Relaxed structures: SnSi4Ge5

The amount of Al in SnSi4Ge5 was varied, by putting it in place of one Si atom (site 1 of 2) in cells of 20 and 10 atoms. In each cell the atoms and the lattice relaxed.

Al substituting for Si (site 1 of 2) in SnSi4Ge5 (I-4m2), 12.5% Al, relaxed in PBEsol (VASP):
20
Lattice="5.6401 0 -0.003 0.003 0 -5.636 0.0015 14.3307 -2.818" pbc="T T T"
Ge 1.393 9.887 -7.066
Ge 4.261 12.67 -7.071
Ge 4.216 7.155 -7.033
Si 0.003 3.025 -5.636
Si 2.823 5.769 -5.637
Si 0.003 8.526 -5.636
Al 2.823 11.299 -5.637
Ge 1.428 1.693 -4.219
Ge 4.243 4.422 -4.228
Ge 1.43 7.155 -4.242
Ge 4.253 9.887 -4.209
Ge 1.385 12.67 -4.204
Sn 0.001 0.008 -2.818
Si 2.822 3.057 -2.819
Si 0.001 5.809 -2.818
Si 2.822 8.53 -2.819
Si 0.001 11.299 -2.818
Ge 4.215 1.693 -1.42
Ge 1.4 4.422 -1.411
Sn 2.82 0 -0.001

Al substituting for Si (site 1 of 2) in SnSi4Ge5 (I-4m2), 12.5% Al, relaxed in LDA (CP2K):
20
Lattice="5.5793 0 -0.0022 0.0022 0 -5.5749 0.0011 14.1562 -2.7874" pbc="T T T"
Ge 4.17 7.067 -6.957
Ge 1.378 9.776 -6.988
Ge 4.211 12.533 -6.99
Si 0.002 2.976 -5.575
Si 2.792 5.695 -5.576
Si 0.002 8.426 -5.575
Al 2.792 11.171 -5.576
Ge 1.412 1.656 -4.173
Ge 4.197 4.359 -4.182
Ge 1.414 7.067 -4.195
Ge 4.206 9.776 -4.164
Ge 1.373 12.533 -4.162
Sn 0.001 0.009 -2.787
Si 2.791 3.008 -2.789
Si 0.001 5.732 -2.787
Si 2.791 8.43 -2.789
Si 0.001 11.175 -2.787
Ge 4.169 1.656 -1.404
Ge 1.385 4.359 -1.395
Sn 2.79 0 -0.001

Al substituting for Si (site 1 of 2) in SnSi4Ge5 (I-4m2), 25% Al, relaxed in PBEsol (VASP):
10
Lattice="-2.8045 0 -2.8045 2.8161 0 -2.8161 -2.8103 -14.5688 0.0058" pbc="T T T"
Ge -1.396 -12.804 -4.213
Ge -1.396 -7.345 -4.213
Ge -1.396 -1.593 -4.213
Sn -2.804 -14.497 -2.805
Si 0.006 -11.454 -2.81
Si -2.805 -8.707 -2.805
Si 0.006 -5.958 -2.81
Al -2.804 -3.08 -2.805
Ge -1.402 -10.077 -1.402
Ge -1.402 -4.612 -1.402

Al substituting for Si (site 1 of 2) in SnSi4Ge5 (I-4m2), 25% Al, relaxed in LDA (CP2K):
10
Lattice="-2.7751 0 -2.7751 2.786 0 -2.786 -2.7806 -14.3905 0.0055" pbc="T T T"
Ge -1.382 -12.664 -4.168
Ge -1.382 -7.257 -4.168
Ge -1.382 -1.556 -4.168
Sn -2.775 -14.316 -2.775
Si 0.005 -11.327 -2.781
Si -2.775 -8.606 -2.775
Si 0.005 -5.883 -2.781
Al -2.775 -3.03 -2.775
Ge -1.388 -9.963 -1.388
Ge -1.388 -4.546 -1.388
